Relaxed structures: CdO

In CdO, every O atom was replaced by S, Se or Te. Each began in the structure of CdO, and the atoms and the lattice relaxed within its symmetry.

CdO (P63mc), relaxed in AM05 (Quantum ESPRESSO):
{"group": "P6_3mc", "cell": {"a": 3.627, "c": 5.697}, "sites": [["Cd", "2b", "1/3", "2/3", 0.5074], ["O", "2b", "1/3", "2/3", 0.8953]]}

CdO (P63mc), relaxed in rSCAN (VASP):
{"group": "P6_3mc", "cell": {"a": 3.657, "c": 5.661}, "sites": [["Cd", "2b", "1/3", "2/3", 0.5048], ["O", "2b", "1/3", "2/3", 0.8979]]}

CdS (P63mc), relaxed in HISS (our DFT code):
{"group": "P6_3mc", "cell": {"a": 4.146, "c": 6.737}, "sites": [["Cd", "2b", "1/3", "2/3", 0.5129], ["S", "2b", "1/3", "2/3", 0.8898]]}
